Relaxed structures: LaRu2AsP

In LaRu2AsP, every Ru atom was replaced by Cu or Rh. Each began in the structure of LaRu2AsP, and the atoms and the lattice relaxed within its symmetry.

LaRu2AsP (I4mm), relaxed in LDA (GPAW):
{"group": "I4mm", "cell": {"a": 4.062, "c": 10.502}, "sites": [["As", "2a", 0, 0, 0.6332], ["La", "2a", 0, 0, 0.0004], ["P", "2a", 0, 0, 0.3603], ["Ru", "4b", 0, 0.5, 0.2589]]}

LaRu2AsP (I4mm), relaxed in MS1 (VASP):
{"group": "I4mm", "cell": {"a": 4.1, "c": 10.719}, "sites": [["As", "2a", 0, 0, 0.6364], ["La", "2a", 0, 0, 0.9999], ["P", "2a", 0, 0, 0.359], ["Ru", "4b", 0, 0.5, 0.2582]]}

LaRu2AsP (I4mm), relaxed in SCAN (GPAW):
{"group": "I4mm", "cell": {"a": 4.092, "c": 10.857}, "sites": [["As", "2a", 0, 0, 0.6391], ["La", "2a", 0, 0, 0], ["P", "2a", 0, 0, 0.3567], ["Ru", "4b", 0, 0.5, 0.2579]]}

LaRu2AsP (I4mm), relaxed in rev-vdW-DF2 (CP2K):
{"group": "I4mm", "cell": {"a": 4.124, "c": 10.808}, "sites": [["As", "2a", 0, 0, 0.6337], ["La", "2a", 0, 0, 0.0002], ["P", "2a", 0, 0, 0.3591], ["Ru", "4b", 0, 0.5, 0.2593]]}

LaCu2AsP (I4mm), relaxed in PBEsol (our DFT code):
{"group": "I4mm", "cell": {"a": 3.94, "c": 11.065}, "sites": [["As", "2a", 0, 0, 0.626], ["Cu", "4b", 0, 0.5, 0.2586], ["La", "2a", 0, 0, 0.9989], ["P", "2a", 0, 0, 0.3696]]}

LaCu2AsP (I4mm), relaxed in LDA (GPAW):
{"group": "I4mm", "cell": {"a": 3.916, "c": 10.966}, "sites": [["As", "2a", 0, 0, 0.6263], ["Cu", "4b", 0, 0.5, 0.2585], ["La", "2a", 0, 0, 0.999], ["P", "2a", 0, 0, 0.3693]]}

LaCu2AsP (I4mm), relaxed in MS1 (VASP):
{"group": "I4mm", "cell": {"a": 3.959, "c": 11.201}, "sites": [["As", "2a", 0, 0, 0.6281], ["Cu", "4b", 0, 0.5, 0.2578], ["La", "2a", 0, 0, 0.9986], ["P", "2a", 0, 0, 0.3694]]}

LaCu2AsP (I4mm), relaxed in SCAN (GPAW):
{"group": "I4mm", "cell": {"a": 3.965, "c": 11.239}, "sites": [["As", "2a", 0, 0, 0.6283], ["Cu", "4b", 0, 0.5, 0.2582], ["La", "2a", 0, 0, 0.9989], ["P", "2a", 0, 0, 0.3681]]}

LaCu2AsP (I4mm), relaxed in rev-vdW-DF2 (CP2K):
{"group": "I4mm", "cell": {"a": 4.007, "c": 11.301}, "sites": [["As", "2a", 0, 0, 0.6244], ["Cu", "4b", 0, 0.5, 0.2591], ["La", "2a", 0, 0, 0.9987], ["P", "2a", 0, 0, 0.3703]]}

LaRh2AsP (I4mm), relaxed in PBEsol (our DFT code):
{"group": "I4mm", "cell": {"a": 3.975, "c": 11.174}, "sites": [["As", "2a", 0, 0, 0.6234], ["La", "2a", 0, 0, 0.9995], ["P", "2a", 0, 0, 0.3673], ["Rh", "4b", 0, 0.5, 0.2608]]}

LaRh2AsP (I4mm), relaxed in LDA (GPAW):
{"group": "I4mm", "cell": {"a": 3.958, "c": 11.118}, "sites": [["As", "2a", 0, 0, 0.6228], ["La", "2a", 0, 0, 0.9996], ["P", "2a", 0, 0, 0.3676], ["Rh", "4b", 0, 0.5, 0.2609]]}

LaRh2AsP (I4mm), relaxed in MS1 (VASP):
{"group": "I4mm", "cell": {"a": 3.96, "c": 11.546}, "sites": [["As", "2a", 0, 0, 0.6285], ["La", "2a", 0, 0, 0.9987], ["P", "2a", 0, 0, 0.3661], ["Rh", "4b", 0, 0.5, 0.2592]]}

LaRh2AsP (I4mm), relaxed in SCAN (GPAW):
{"group": "I4mm", "cell": {"a": 3.973, "c": 11.597}, "sites": [["As", "2a", 0, 0, 0.6299], ["La", "2a", 0, 0, 0.9989], ["P", "2a", 0, 0, 0.3641], ["Rh", "4b", 0, 0.5, 0.2594]]}

LaRh2AsP (I4mm), relaxed in rev-vdW-DF2 (CP2K):
{"group": "I4mm", "cell": {"a": 4.038, "c": 11.321}, "sites": [["As", "2a", 0, 0, 0.622], ["La", "2a", 0, 0, 0.9999], ["P", "2a", 0, 0, 0.3666], ["Rh", "4b", 0, 0.5, 0.2617]]}

LaCu2AsP (I4mm), held on the lattice of LaRu2AsP, relaxed in r2SCAN (our DFT code):
{"group": "I4mm", "cell": {"a": 4.093, "c": 10.992}, "sites": [["As", "2a", 0, 0, 0.6276], ["Cu", "4b", 0, 0.5, 0.2595], ["La", "2a", 0, 0, 0.0016], ["P", "2a", 0, 0, 0.3635]]}

LaCu2AsP (I4mm), held on the lattice of LaRu2AsP, relaxed in PBEsol (our DFT code):
{"group": "I4mm", "cell": {"a": 4.085, "c": 10.576}, "sites": [["As", "2a", 0, 0, 0.6251], ["Cu", "4b", 0, 0.5, 0.2594], ["La", "2a", 0, 0, 0.0016], ["P", "2a", 0, 0, 0.3663]]}

LaCu2AsP (I4mm), held on the lattice of LaRu2AsP, relaxed in LDA (GPAW):
{"group": "I4mm", "cell": {"a": 4.062, "c": 10.5}, "sites": [["As", "2a", 0, 0, 0.6255], ["Cu", "4b", 0, 0.5, 0.2593], ["La", "2a", 0, 0, 0.0017], ["P", "2a", 0, 0, 0.3659]]}

LaCu2AsP (I4mm), held on the lattice of LaRu2AsP, relaxed in MS1 (VASP):
{"group": "I4mm", "cell": {"a": 4.1, "c": 10.719}, "sites": [["As", "2a", 0, 0, 0.6277], ["Cu", "4b", 0, 0.5, 0.2579], ["La", "2a", 0, 0, 0.0013], ["P", "2a", 0, 0, 0.3668]]}

LaCu2AsP (I4mm), held on the lattice of LaRu2AsP, relaxed in SCAN (GPAW):
{"group": "I4mm", "cell": {"a": 4.092, "c": 10.855}, "sites": [["As", "2a", 0, 0, 0.6273], ["Cu", "4b", 0, 0.5, 0.2589], ["La", "2a", 0, 0, 0.0012], ["P", "2a", 0, 0, 0.3654]]}

LaCu2AsP (I4mm), held on the lattice of LaRu2AsP, relaxed in rev-vdW-DF2 (CP2K):
{"group": "I4mm", "cell": {"a": 4.124, "c": 10.809}, "sites": [["As", "2a", 0, 0, 0.6234], ["Cu", "4b", 0, 0.5, 0.2597], ["La", "2a", 0, 0, 0.0015], ["P", "2a", 0, 0, 0.3673]]}
